Relaxed structures: Ti2N

Films of Ti2N with (001) faces were cut to different thicknesses. Each has the bulk's composition, and bare surfaces. The in-plane lattice was held at the bulk's, and all atoms relaxed.

The (001) surface of Ti2N (I41/amd), 13.2 Å film, relaxed in PBEsol (VASP):
18
Lattice="4.1079 0 0 0 4.1079 0 0 0 24.2953" pbc="T T F"
N 2.054 0 6.541
Ti 0 0 6.752
Ti 2.054 2.054 6.888
Ti 2.054 0 8.736
N 2.054 2.054 8.892
Ti 0 2.054 8.98
Ti 2.054 2.054 10.895
N 0 2.054 11.051
Ti 0 0 11.207
Ti 0 2.054 13.088
N 0 0 13.245
Ti 2.054 0 13.4
Ti 0 0 15.315
N 2.054 0 15.404
Ti 2.054 2.054 15.559
Ti 2.054 0 17.407
Ti 0 2.054 17.543
N 2.054 2.054 17.754
